Orthorhombic V5Re from first principles

This crystal was built from V5W (Cmmm) by replacing W by Re.

How was it computed?
Structure relaxed by r2SCAN in our DFT code. Relaxed separately: the hybrid HSE06 (our DFT code), PBEsol (our DFT code) and the machine-learned potential MACE-MPA-0.

Computing times, on virtual CPUs of a shared AMD EPYC server
Method | k-points | One run
r2SCAN (our DFT code) | 9×9×13 | 72 s on 1 CPU
r2SCAN (VASP) | 9×9×13 | not given
PBEsol (our DFT code) | 9×9×13 | 68 s on 1 CPU
r2SCAN (our DFT code, second run) | 9×9×13 | 84 s on 1 CPU
SCAN+rVV10 (VASP) | 9×9×13 | not given
HSE06 (our DFT code) | 7×7×11 | 85 s on 6 CPUs
MACE-MPA-0 | n/a | under 1 s on 1 CPU
One run is the wall time to compute the 6-atom cell from scratch, at fixed geometry with those k-points, plus any analysis of its bands, orbitals and charges, which differs between methods.

HSE06 tends to make a metal's bands too wide and its moments too large, so a GGA is often nearer to measurement. The density of states is a broadened average over interpolated bands, and can be 20% or more from the value at the Fermi level itself.

Where are the atoms?
{"space_group": "Cmmm (No. 65)", "abc_angstrom": [4.236, 12.692, 2.994], "angles": [90, 90, 90], "sites": [["V", "2a", 0, 0, 0], ["V", "4i", 0, 0.3332, 0], ["V", "4j", 0, 0.1695, 0.5], ["Re", "2c", 0, 0.5, 0.5]]}

What does the calculation predict?
Property | r2SCAN | HSE06 | PBEsol | MACE-MPA-0
Formation energy (eV/atom) | −0.203 | −0.240 | −0.175 | −0.180
Volume per atom (Å³) | 13.41 | 13.19 | 13.14 | 13.70
Bulk modulus (GPa) | n/a | n/a | 231 | 228
Density of states at E_F (states/eV per atom) | 1.20 | 0.84 | 1.21 | n/a
Shear modulus (GPa) | n/a | n/a | 66 | 69
Debye temperature from elasticity (K) | n/a | n/a | 379 | 390
Highest phonon at Γ (cm⁻¹) | 302 | 316 | 305 | 281

It has no band gap in r2SCAN, and the states at the Fermi level are mainly V d. It has none in HSE06 either.

What is known of its stability?
At 0 K, r2SCAN finds no imaginary vibration at the zone centre.